Zr6AlSb (C2/m)

The starting structure is that of Zr3Sn (I4/mmm), with Sn replaced by equal parts of Al and Sb in one ordered arrangement.

We optimised the atoms and lattice with plane-wave PBEsol in Quantum ESPRESSO, keeping the symmetry. For comparison we relaxed it with the machine-learned potential SevenNet-l3i5.

Computing times, on virtual CPUs of a shared server
Method | k-points | One run
PBEsol (Quantum ESPRESSO) | 10×10×5 | 5.4 min on 8 CPUs
SevenNet-l3i5 | n/a | under 1 s on 1 CPU
One run is the wall time to compute the 8-atom cell from scratch, at fixed geometry with those k-points, plus any analysis of its bands, orbitals and charges, which differs between methods.

The density of states is a broadened average over interpolated bands, and can be 20% or more from the value at the Fermi level itself.

The crystal is monoclinic (C2/m). Its primitive cell in extended XYZ format, in Å:
8
Lattice="5.5237 -0.0041 -0.0021 3.9069 3.9048 -0.0021 -3.3482 -1.3849 7.82" pbc="T T T"
Al 0 0 0
Zr 2.166 0.896 5.965
Zr -0.565 -0.234 6.842
Zr 4.984 2.062 4.885
Zr 3.916 1.62 1.851
Zr 1.098 0.454 2.931
Zr 6.647 2.749 0.974
Sb -1.674 -0.692 3.91

Property | Method and value
Formation energy (eV/atom) | PBEsol gives −0.341, SevenNet-l3i5 gives −0.350
Volume per atom (Å³) | PBEsol gives 21.10, SevenNet-l3i5 gives 21.98
Bulk modulus (GPa) | SevenNet-l3i5 gives 85
Density of states at E_F (states/eV per atom) | PBEsol gives 1.09

It has no band gap in PBEsol, and the states at the Fermi level are mainly Zr d.

At 0 K, SevenNet-l3i5 finds no imaginary vibration in a supercell of 64 atoms.